Relaxed structures: SnGe3

In SnGe3, one Ge atom in 27 (next to 4 Ge) was replaced by Ga or Sb. All runs used one cell of 36 atoms, in which the atoms and the lattice relaxed.

Ga substituting for Ge (next to 4 Ge) in SnGe3 (P3m1), 1 in 27, relaxed in r2SCAN:
{"group": "R3m", "cell": {"a": 12.445, "c": 20.729}, "sites": [["Ga", "3a", 0, 0, 0.5766], ["Ge", "3a", 0, 0, 0.0293], ["Ge", "3a", 0, 0, 0.2436], ["Ge", "3a", 0, 0, 0.363], ["Ge", "3a", 0, 0, 0.6947], ["Ge", "3a", 0, 0, 0.9102], ["Ge", "9b", 0.2199, 0.11, 0.5392], ["Ge", "9b", 0.2216, 0.4431, 0.5396], ["Ge", "9b", 0.2219, 0.4438, 0.8723], ["Ge", "18c", 0, 0.3352, 0.9096], ["Ge", "18c", 0.0011, 0.3334, 0.362], ["Sn", "9b", 0.2204, 0.1102, 0.7449], ["Sn", "9b", 0.2216, 0.4431, 0.0779], ["Sn", "9b", 0.2218, 0.4436, 0.7437]]}

Ga substituting for Ge (next to 4 Ge) in SnGe3 (P3m1), 1 in 27, relaxed in PBEsol:
{"group": "R3m", "cell": {"a": 12.423, "c": 20.685}, "sites": [["Ga", "3a", 0, 0, 0.5763], ["Ge", "3a", 0, 0, 0.0293], ["Ge", "3a", 0, 0, 0.2434], ["Ge", "3a", 0, 0, 0.3629], ["Ge", "3a", 0, 0, 0.6945], ["Ge", "3a", 0, 0, 0.91], ["Ge", "9b", 0.2197, 0.1099, 0.5392], ["Ge", "9b", 0.2215, 0.4431, 0.5399], ["Ge", "9b", 0.2219, 0.4438, 0.8724], ["Ge", "18c", 0, 0.3353, 0.9093], ["Ge", "18c", 0.0013, 0.3335, 0.3619], ["Sn", "9b", 0.2202, 0.1101, 0.7452], ["Sn", "9b", 0.2215, 0.443, 0.078], ["Sn", "9b", 0.2218, 0.4435, 0.7439]]}

Sb substituting for Ge (next to 4 Ge) in SnGe3 (P3m1), 1 in 27, relaxed in r2SCAN:
{"group": "R3m", "cell": {"a": 12.568, "c": 20.717}, "sites": [["Ge", "3a", 0, 0, 0.0377], ["Ge", "3a", 0, 0, 0.243], ["Ge", "3a", 0, 0, 0.3627], ["Ge", "3a", 0, 0, 0.5773], ["Ge", "3a", 0, 0, 0.6973], ["Ge", "9b", 0.2145, 0.429, 0.5367], ["Ge", "9b", 0.2216, 0.1108, 0.5392], ["Ge", "9b", 0.2221, 0.1111, 0.2059], ["Ge", "18c", 0.001, 0.3366, 0.9103], ["Ge", "18c", 0.0012, 0.3337, 0.0296], ["Sb", "3a", 0, 0, 0.9096], ["Sn", "9b", 0.2202, 0.4405, 0.7441], ["Sn", "9b", 0.2214, 0.1107, 0.4102], ["Sn", "9b", 0.2216, 0.4432, 0.4083]]}

Sb substituting for Ge (next to 4 Ge) in SnGe3 (P3m1), 1 in 27, relaxed in PBEsol:
{"group": "R3m", "cell": {"a": 12.547, "c": 20.671}, "sites": [["Ge", "3a", 0, 0, 0.0377], ["Ge", "3a", 0, 0, 0.2427], ["Ge", "3a", 0, 0, 0.3626], ["Ge", "3a", 0, 0, 0.5773], ["Ge", "3a", 0, 0, 0.6973], ["Ge", "9b", 0.2145, 0.4289, 0.5368], ["Ge", "9b", 0.2215, 0.1107, 0.5394], ["Ge", "9b", 0.2219, 0.111, 0.2058], ["Ge", "18c", 0.0013, 0.3368, 0.9101], ["Ge", "18c", 0.0014, 0.3339, 0.0296], ["Sb", "3a", 0, 0, 0.9093], ["Sn", "9b", 0.2202, 0.4404, 0.744], ["Sn", "9b", 0.2212, 0.1106, 0.4105], ["Sn", "9b", 0.2216, 0.4432, 0.4085]]}
